Relaxed structures: V2NbTe6

One point defect at a time was put into V2NbTe6: V vacancy; Te interstitial; V interstitial. The perfect cell has 27 atoms. Its lattice was held, and the atoms relaxed.

A neutral V vacancy in V2NbTe6 (C2/m), 27-atom cell, relaxed in PBEsol:
26
Lattice="-7.1909 -5.3067 -0.0681 7.1909 -5.3067 0.0681 -3.434 0 8.5018" pbc="T T T"
Nb -0.052 -7.11 0.003
Nb -0.052 -3.504 0.003
Te 2.103 -8.847 0.194
Te 2.103 -1.766 0.194
Te 1.952 -5.307 0.587
V 0.975 -8.967 2.499
V 0.975 -1.646 2.499
Te -0.857 -7.162 2.648
Te 6.148 -5.307 2.647
Te -0.857 -3.451 2.648
Te 2.915 -7.225 3.308
Te -4.241 -5.307 3.295
Te 2.915 -3.389 3.308
Te 1.11 -5.307 4.937
Te -6.327 -7.037 5.214
Te -6.327 -3.577 5.214
Te -2.443 -7.03 5.9
Te 4.699 -5.307 5.895
Te -2.443 -3.583 5.9
V -4.387 -8.773 5.969
V -4.387 -1.841 5.969
V -4.437 -5.307 6.067
Te -5.641 -8.895 8.213
Te -5.641 -1.719 8.213
Te -5.585 -5.307 8.389
Nb 3.724 -5.307 8.525

A neutral Te interstitial in V2NbTe6 (C2/m), 27-atom cell, spin-polarized, relaxed in PBEsol:
28
Lattice="-7.1909 -5.3067 -0.0681 7.1909 -5.3067 0.0681 -3.434 0 8.5018" pbc="T T T"
Te 2.055 -8.893 0.111
Te 2.332 -1.782 0.139
Te 2.36 -5.244 0.194
Te -2.216 -1.87 0.437
Te -7.947 -5.284 2.446
V 1.182 -1.759 2.432
V 1.1 -8.71 2.47
Te -0.882 -7.008 2.549
V 1.131 -5.334 2.465
Te -0.733 -3.524 2.682
Te 2.987 -7.041 3.193
Te -4.185 -5.187 3.187
Te 3.056 -3.515 3.217
Te -6.147 -7.019 5.125
Te -6.724 -3.764 5.129
Te 0.88 -5.203 5.218
Te -2.399 -10.528 5.697
Te -2.51 -6.987 5.739
Te -1.965 -3.707 5.837
V -4.332 -8.828 5.921
V -4.292 -5.036 5.963
Te -4.412 -2.209 6.243
V -0.106 -7.086 6.904
Te -5.485 -5.236 8.249
Te -5.3 -8.864 8.252
Nb -3.376 -0.332 8.322
Nb -3.307 -6.847 8.436
Nb -3.264 -3.559 8.478

A neutral V interstitial in V2NbTe6 (C2/m), 27-atom cell, spin-polarized, relaxed in PBEsol:
{"group": "C2/m", "cell": {"a": 14.382, "b": 10.613, "c": 9.169, "beta": 111.45}, "sites": [["Nb", "2d", 0, 0.5, 0.5], ["Nb", "4h", 0, 0.1692, 0.5], ["Te", "4i", 0.0084, 0.5, 0.8102], ["Te", "4i", 0.1521, 0, 0.525], ["Te", "4i", 0.2042, 0, 0.1133], ["Te", "8j", 0.0042, 0.1772, 0.8037], ["Te", "8j", 0.1551, 0.3352, 0.5247], ["Te", "8j", 0.2076, 0.335, 0.1175], ["V", "2a", 0, 0, 0], ["V", "4i", 0.1347, 0, 0.7928], ["V", "8j", 0.1403, 0.3353, 0.7943]]}
